Relaxed structures: MgPd2Ga

In MgPd2Ga, every Pd atom was replaced by Ni, Pt or Au. Each began in the structure of MgPd2Ga, and the atoms and the lattice relaxed within its symmetry.

MgPd2Ga (Fm-3m), relaxed in r2SCAN (our DFT code):
{"group": "Fm-3m", "cell": {"a": 6.2}, "sites": [["Ga", "4b", 0, 0, 0.5], ["Mg", "4a", 0, 0, 0], ["Pd", "8c", 0.25, 0.25, 0.25]]}

MgPd2Ga (Fm-3m), relaxed in PBEsol (our DFT code):
{"group": "Fm-3m", "cell": {"a": 6.173}, "sites": [["Ga", "4b", 0, 0, 0.5], ["Mg", "4a", 0, 0, 0], ["Pd", "8c", 0.25, 0.25, 0.25]]}

MgPd2Ga (Fm-3m), relaxed in LDA (VASP):
{"group": "Fm-3m", "cell": {"a": 6.114}, "sites": [["Ga", "4b", 0, 0, 0.5], ["Mg", "4a", 0, 0, 0], ["Pd", "8c", 0.25, 0.25, 0.25]]}

MgPd2Ga (Fm-3m), relaxed in MS1 (VASP):
{"group": "Fm-3m", "cell": {"a": 6.178}, "sites": [["Ga", "4b", 0, 0, 0.5], ["Mg", "4a", 0, 0, 0], ["Pd", "8c", 0.25, 0.25, 0.25]]}

MgPd2Ga (Fm-3m), relaxed in LAK (VASP):
{"group": "Fm-3m", "cell": {"a": 6.31}, "sites": [["Ga", "4b", 0, 0, 0.5], ["Mg", "4a", 0, 0, 0], ["Pd", "8c", 0.25, 0.25, 0.25]]}

MgPd2Ga (Fm-3m), relaxed in HSE06 (our DFT code):
{"group": "Fm-3m", "cell": {"a": 6.217}, "sites": [["Ga", "4b", 0, 0, 0.5], ["Mg", "4a", 0, 0, 0], ["Pd", "8c", 0.25, 0.25, 0.25]]}

MgPd2Ga (Fm-3m), relaxed in WC (SIESTA):
{"group": "Fm-3m", "cell": {"a": 6.206}, "sites": [["Ga", "4b", 0, 0, 0.5], ["Mg", "4a", 0, 0, 0], ["Pd", "8c", 0.25, 0.25, 0.25]]}

MgNi2Ga (Fm-3m), relaxed in r2SCAN (our DFT code):
{"group": "Fm-3m", "cell": {"a": 5.849}, "sites": [["Ga", "4b", 0, 0, 0.5], ["Mg", "4a", 0, 0, 0], ["Ni", "8c", 0.25, 0.25, 0.25]]}

MgNi2Ga (Fm-3m), relaxed in LDA (VASP):
{"group": "Fm-3m", "cell": {"a": 5.773}, "sites": [["Ga", "4b", 0, 0, 0.5], ["Mg", "4a", 0, 0, 0], ["Ni", "8c", 0.25, 0.25, 0.25]]}

MgNi2Ga (Fm-3m), relaxed in MS1 (VASP):
{"group": "Fm-3m", "cell": {"a": 5.837}, "sites": [["Ga", "4b", 0, 0, 0.5], ["Mg", "4a", 0, 0, 0], ["Ni", "8c", 0.25, 0.25, 0.25]]}

MgNi2Ga (Fm-3m), relaxed in LAK (VASP):
{"group": "Fm-3m", "cell": {"a": 5.925}, "sites": [["Ga", "4b", 0, 0, 0.5], ["Mg", "4a", 0, 0, 0], ["Ni", "8c", 0.25, 0.25, 0.25]]}

MgNi2Ga (Fm-3m), relaxed in HSE06 (our DFT code):
{"group": "Fm-3m", "cell": {"a": 5.867}, "sites": [["Ga", "4b", 0, 0, 0.5], ["Mg", "4a", 0, 0, 0], ["Ni", "8c", 0.25, 0.25, 0.25]]}

MgPt2Ga (Fm-3m), unstable to distortion according to a learned potential, relaxed in r2SCAN (our DFT code):
{"group": "Fm-3m", "cell": {"a": 6.211}, "sites": [["Ga", "4b", 0, 0, 0.5], ["Mg", "4a", 0, 0, 0], ["Pt", "8c", 0.25, 0.25, 0.25]]}

MgPt2Ga (Fm-3m), unstable to distortion according to a learned potential, relaxed in PBEsol (our DFT code):
{"group": "Fm-3m", "cell": {"a": 6.192}, "sites": [["Ga", "4b", 0, 0, 0.5], ["Mg", "4a", 0, 0, 0], ["Pt", "8c", 0.25, 0.25, 0.25]]}

MgPt2Ga (Fm-3m), unstable to distortion according to a learned potential, relaxed in LDA (VASP):
{"group": "Fm-3m", "cell": {"a": 6.148}, "sites": [["Ga", "4b", 0, 0, 0.5], ["Mg", "4a", 0, 0, 0], ["Pt", "8c", 0.25, 0.25, 0.25]]}

MgPt2Ga (Fm-3m), unstable to distortion according to a learned potential, relaxed in MS1 (VASP):
{"group": "Fm-3m", "cell": {"a": 6.175}, "sites": [["Ga", "4b", 0, 0, 0.5], ["Mg", "4a", 0, 0, 0], ["Pt", "8c", 0.25, 0.25, 0.25]]}

MgPt2Ga (Fm-3m), unstable to distortion according to a learned potential, relaxed in LAK (VASP):
{"group": "Fm-3m", "cell": {"a": 6.267}, "sites": [["Ga", "4b", 0, 0, 0.5], ["Mg", "4a", 0, 0, 0], ["Pt", "8c", 0.25, 0.25, 0.25]]}

MgPt2Ga (Fm-3m), unstable to distortion according to a learned potential, relaxed in HSE06 (our DFT code):
{"group": "Fm-3m", "cell": {"a": 6.219}, "sites": [["Ga", "4b", 0, 0, 0.5], ["Mg", "4a", 0, 0, 0], ["Pt", "8c", 0.25, 0.25, 0.25]]}

MgPt2Ga (Fm-3m), unstable to distortion according to a learned potential, relaxed in WC (SIESTA):
{"group": "Fm-3m", "cell": {"a": 6.23}, "sites": [["Ga", "4b", 0, 0, 0.5], ["Mg", "4a", 0, 0, 0], ["Pt", "8c", 0.25, 0.25, 0.25]]}

MgAu2Ga (Fm-3m), relaxed in LDA (VASP):
{"group": "Fm-3m", "cell": {"a": 6.388}, "sites": [["Au", "8c", 0.25, 0.25, 0.25], ["Ga", "4b", 0, 0, 0.5], ["Mg", "4a", 0, 0, 0]]}

MgAu2Ga (Fm-3m), relaxed in MS1 (VASP):
{"group": "Fm-3m", "cell": {"a": 6.421}, "sites": [["Au", "8c", 0.25, 0.25, 0.25], ["Ga", "4b", 0, 0, 0.5], ["Mg", "4a", 0, 0, 0]]}

MgAu2Ga (Fm-3m), relaxed in LAK (VASP):
{"group": "Fm-3m", "cell": {"a": 6.6}, "sites": [["Au", "8c", 0.25, 0.25, 0.25], ["Ga", "4b", 0, 0, 0.5], ["Mg", "4a", 0, 0, 0]]}

MgAu2Ga (Fm-3m), relaxed in WC (SIESTA):
{"group": "Fm-3m", "cell": {"a": 6.491}, "sites": [["Au", "8c", 0.25, 0.25, 0.25], ["Ga", "4b", 0, 0, 0.5], ["Mg", "4a", 0, 0, 0]]}

MgNi2Ga (Fm-3m), held on the lattice of MgPd2Ga, spin-polarized, relaxed in r2SCAN (our DFT code):
{"group": "Fm-3m", "cell": {"a": 6.2}, "sites": [["Ga", "4b", 0, 0, 0.5], ["Mg", "4a", 0, 0, 0], ["Ni", "8c", 0.25, 0.25, 0.25]]}

MgNi2Ga (Fm-3m), held on the lattice of MgPd2Ga, spin-polarized, relaxed in PBEsol (our DFT code):
{"group": "Fm-3m", "cell": {"a": 6.173}, "sites": [["Ga", "4b", 0, 0, 0.5], ["Mg", "4a", 0, 0, 0], ["Ni", "8c", 0.25, 0.25, 0.25]]}

MgNi2Ga (Fm-3m), held on the lattice of MgPd2Ga, spin-polarized, relaxed in LDA (VASP):
{"group": "Fm-3m", "cell": {"a": 6.114}, "sites": [["Ga", "4b", 0, 0, 0.5], ["Mg", "4a", 0, 0, 0], ["Ni", "8c", 0.25, 0.25, 0.25]]}

MgNi2Ga (Fm-3m), held on the lattice of MgPd2Ga, spin-polarized, relaxed in MS1 (VASP):
{"group": "Fm-3m", "cell": {"a": 6.178}, "sites": [["Ga", "4b", 0, 0, 0.5], ["Mg", "4a", 0, 0, 0], ["Ni", "8c", 0.25, 0.25, 0.25]]}

MgNi2Ga (Fm-3m), held on the lattice of MgPd2Ga, spin-polarized, relaxed in LAK (VASP):
{"group": "Fm-3m", "cell": {"a": 6.31}, "sites": [["Ga", "4b", 0, 0, 0.5], ["Mg", "4a", 0, 0, 0], ["Ni", "8c", 0.25, 0.25, 0.25]]}

MgNi2Ga (Fm-3m), held on the lattice of MgPd2Ga, spin-polarized, relaxed in HSE06 (our DFT code):
{"group": "Fm-3m", "cell": {"a": 6.217}, "sites": [["Ga", "4b", 0, 0, 0.5], ["Mg", "4a", 0, 0, 0], ["Ni", "8c", 0.25, 0.25, 0.25]]}

MgNi2Ga (Fm-3m), held on the lattice of MgPd2Ga, spin-polarized, relaxed in WC (SIESTA):
{"group": "Fm-3m", "cell": {"a": 6.206}, "sites": [["Ga", "4b", 0, 0, 0.5], ["Mg", "4a", 0, 0, 0], ["Ni", "8c", 0.25, 0.25, 0.25]]}
